Relaxed structures: MoPd5

In MoPd5, every Pd atom was replaced by Rh or Pt. Each began in the structure of MoPd5, and the atoms and the lattice relaxed within its symmetry.

MoPd5 (P-62m), relaxed in LDA (VASP):
{"group": "P-62m", "cell": {"a": 4.73, "c": 4.405}, "sites": [["Mo", "1a", 0, 0, 0], ["Pd", "2c", "1/3", "2/3", 0], ["Pd", "3g", 0, 0.329, 0.5]]}

MoPd5 (P-62m), relaxed in OFR2 (VASP):
{"group": "P-62m", "cell": {"a": 4.772, "c": 4.441}, "sites": [["Mo", "1a", 0, 0, 0], ["Pd", "2c", "1/3", "2/3", 0], ["Pd", "3g", 0, 0.3283, 0.5]]}

MoPd5 (P-62m), relaxed in r2SCAN+SOC (our DFT code):
{"group": "P-62m", "cell": {"a": 4.801, "c": 4.46}, "sites": [["Mo", "1a", 0, 0, 0], ["Pd", "2c", "1/3", "2/3", 0], ["Pd", "3g", 0, 0.3276, 0.5]]}

MoPd5 (P-62m), relaxed in HSE06 (our DFT code):
{"group": "P-62m", "cell": {"a": 4.797, "c": 4.433}, "sites": [["Mo", "1a", 0, 0, 0], ["Pd", "2c", "1/3", "2/3", 0], ["Pd", "3g", 0, 0.3255, 0.5]]}

MoRh5 (P-62m), relaxed in PBEsol (our DFT code):
{"group": "P-62m", "cell": {"a": 4.693, "c": 4.314}, "sites": [["Mo", "1a", 0, 0, 0], ["Rh", "2c", "1/3", "2/3", 0], ["Rh", "3g", 0, 0.3363, 0.5]]}

MoRh5 (P-62m), relaxed in LDA (VASP):
{"group": "P-62m", "cell": {"a": 4.667, "c": 4.29}, "sites": [["Mo", "1a", 0, 0, 0], ["Rh", "2c", "1/3", "2/3", 0], ["Rh", "3g", 0, 0.3366, 0.5]]}

MoRh5 (P-62m), relaxed in r2SCAN+SOC (our DFT code):
{"group": "P-62m", "cell": {"a": 4.718, "c": 4.336}, "sites": [["Mo", "1a", 0, 0, 0], ["Rh", "2c", "1/3", "2/3", 0], ["Rh", "3g", 0, 0.3363, 0.5]]}

MoRh5 (P-62m), relaxed in HSE06 (our DFT code):
{"group": "P-62m", "cell": {"a": 4.69, "c": 4.301}, "sites": [["Mo", "1a", 0, 0, 0], ["Rh", "2c", "1/3", "2/3", 0], ["Rh", "3g", 0, 0.3358, 0.5]]}

MoPt5 (P-62m), relaxed in LDA (VASP):
{"group": "P-62m", "cell": {"a": 4.765, "c": 4.525}, "sites": [["Mo", "1a", 0, 0, 0], ["Pt", "2c", "1/3", "2/3", 0], ["Pt", "3g", 0, 0.3288, 0.5]]}

MoPt5 (P-62m), relaxed in OFR2 (VASP):
{"group": "P-62m", "cell": {"a": 4.792, "c": 4.553}, "sites": [["Mo", "1a", 0, 0, 0], ["Pt", "2c", "1/3", "2/3", 0], ["Pt", "3g", 0, 0.3285, 0.5]]}

MoPt5 (P-62m), relaxed in r2SCAN+SOC (our DFT code):
{"group": "P-62m", "cell": {"a": 4.81, "c": 4.563}, "sites": [["Mo", "1a", 0, 0, 0], ["Pt", "2c", "1/3", "2/3", 0], ["Pt", "3g", 0, 0.3286, 0.5]]}

MoPt5 (P-62m), relaxed in HSE06 (our DFT code):
{"group": "P-62m", "cell": {"a": 4.8, "c": 4.529}, "sites": [["Mo", "1a", 0, 0, 0], ["Pt", "2c", "1/3", "2/3", 0], ["Pt", "3g", 0, 0.3285, 0.5]]}

MoRh5 (P-62m), held on the lattice of MoPd5, relaxed in r2SCAN (our DFT code):
{"group": "P-62m", "cell": {"a": 4.801, "c": 4.46}, "sites": [["Mo", "1a", 0, 0, 0], ["Rh", "2c", "1/3", "2/3", 0], ["Rh", "3g", 0, 0.336, 0.5]]}

MoRh5 (P-62m), held on the lattice of MoPd5, relaxed in PBEsol (our DFT code):
{"group": "P-62m", "cell": {"a": 4.764, "c": 4.435}, "sites": [["Mo", "1a", 0, 0, 0], ["Rh", "2c", "1/3", "2/3", 0], ["Rh", "3g", 0, 0.3362, 0.5]]}

MoRh5 (P-62m), held on the lattice of MoPd5, relaxed in LDA (VASP):
{"group": "P-62m", "cell": {"a": 4.73, "c": 4.405}, "sites": [["Mo", "1a", 0, 0, 0], ["Rh", "2c", "1/3", "2/3", 0], ["Rh", "3g", 0, 0.3366, 0.5]]}

MoRh5 (P-62m), held on the lattice of MoPd5, relaxed in r2SCAN+SOC (our DFT code):
{"group": "P-62m", "cell": {"a": 4.801, "c": 4.46}, "sites": [["Mo", "1a", 0, 0, 0], ["Rh", "2c", "1/3", "2/3", 0], ["Rh", "3g", 0, 0.336, 0.5]]}

MoRh5 (P-62m), held on the lattice of MoPd5, relaxed in HSE06 (our DFT code):
{"group": "P-62m", "cell": {"a": 4.797, "c": 4.433}, "sites": [["Mo", "1a", 0, 0, 0], ["Rh", "2c", "1/3", "2/3", 0], ["Rh", "3g", 0, 0.3352, 0.5]]}
